Na2CoSe2O8 (C2/c)

The starting structure is that of Na2MnS2O8 (C2/c), with Mn replaced by Co, and S replaced by Se.

VASP relaxed the atoms and the lattice in PBE+U, with PBE PAW potentials (O, Na_pv, Co, Se), a 520 eV cutoff, Gaussian smearing of 0.05 eV, U = 3.32 eV on Co d and 4×4×3 k-points along the computed cell's own vectors. r2SCAN was run once at that geometry, with no U, from the same starting spins. The spins are collinear and spin–orbit coupling is left out, so no moment has an orbital part. An atom's moment is the part within a sphere round it, so the atoms' moments needn't add up to the cell's. In a test, such moments on V to Ni lay typically 0.2 to 0.4 μB from measured ordered moments. In a test, a search of spin orders like the one below ended with antiparallel spins for three in four known antiferromagnets, and with parallel ones for seven in eight ferromagnets.

Computing times, on virtual CPUs of a shared server
Method | k-points | Work | Runs | Total CPU time
PBE+U (VASP) | 4×4×3 | 1 cell of 26 atoms, relaxed | 10 | 4.8 h
r2SCAN (VASP) | 4×4×3 | 1 cell of 26 atoms, fixed geometry | 1 | 66 min
A total includes any relaxation, mostly from another method's geometry, and further runs for band edges, spin states, other properties or references, whose cells and meshes can differ.

The PBE+U formation energy is against the pure elements, each relaxed by the same method but with no U on Co. It includes the fitted corrections of Wang et al. (2021) that the Materials Project uses: −0.687 eV for each O and −1.638 eV for each Co. In a test on known compounds, such values lay typically 0.05 eV per atom from measured enthalpies, and over 0.18 in one case of ten. It doesn't show whether the crystal is stable against other compounds.

The crystal is monoclinic (C2/c). Its 26-atom cell in JSON:
{"lattice_angstrom": [[5.2014, -4.2722, -0.169], [5.2014, 4.2722, -0.169], [-4.4455, 0.0, 8.4348]], "species": ["O", "O", "O", "O", "O", "O", "O", "O", "O", "O", "O", "O", "O", "O", "O", "O", "Na", "Na", "Na", "Na", "Co", "Co", "Se", "Se", "Se", "Se"], "fractional": [[0.056, 0.2451, 0.2985], [0.2451, 0.056, 0.7985], [0.7549, 0.944, 0.2015], [0.944, 0.7549, 0.7015], [0.0491, 0.2417, 0.0077], [0.2417, 0.0491, 0.5077], [0.7583, 0.9509, 0.4923], [0.9509, 0.7583, 0.9923], [0.5307, 0.2725, 0.3624], [0.2725, 0.5307, 0.8624], [0.7275, 0.4693, 0.1376], [0.4693, 0.7275, 0.6376], [0.1429, 0.6004, 0.2747], [0.6004, 0.1429, 0.7747], [0.3996, 0.8571, 0.2253], [0.8571, 0.3996, 0.7253], [0.4002, 0.3252, 0.0467], [0.6748, 0.5998, 0.4533], [0.3252, 0.4002, 0.5467], [0.5998, 0.6748, 0.9533], [0.9022, 0.0978, 0.75], [0.0978, 0.9022, 0.25], [0.6128, 0.0137, 0.326], [0.0137, 0.6128, 0.826], [0.9863, 0.3872, 0.174], [0.3872, 0.9863, 0.674]]}

Spin moments in μB, in the same order of atoms:
PBE+U: −0.02 0.02 −0.02 0.02 0.02 −0.02 0.02 −0.02 0.00 0.00 0.00 0.00 −0.03 0.03 −0.03 0.03 0.00 0.00 0.00 0.00 2.76 −2.76 0.00 0.00 0.00 0.00
r2SCAN: −0.02 0.02 −0.02 0.02 0.02 −0.02 0.02 −0.02 0.00 0.00 0.00 0.00 −0.04 0.04 −0.04 0.04 0.00 0.00 0.00 0.00 2.72 −2.72 0.00 0.00 0.00 0.00

Net spin moment of the 26-atom cell: PBE+U gives 0.00 μB, r2SCAN gives 0.00 μB
Formation energy: PBE+U gives −1.507 eV/atom
Volume: PBE+U gives 14.17 Å³ per atom

In PBE+U the state given has antiparallel spins that cancel, and a gap at the computed k-points. Its spins started with sizes of 4 μB on Co. The crystal was first relaxed from a start with parallel spins, and one other pattern of signs was then tried at that geometry. That lay 2 meV per atom of Co below the first state, so it was relaxed in its turn and is the one given. The first had parallel spins, with a net moment of 6.00 μB for this cell. So small a difference leaves the true order open. The relaxation kept the symmetry of the atoms and their starting spins. Any distortions of under 0.02 Å were then averaged out.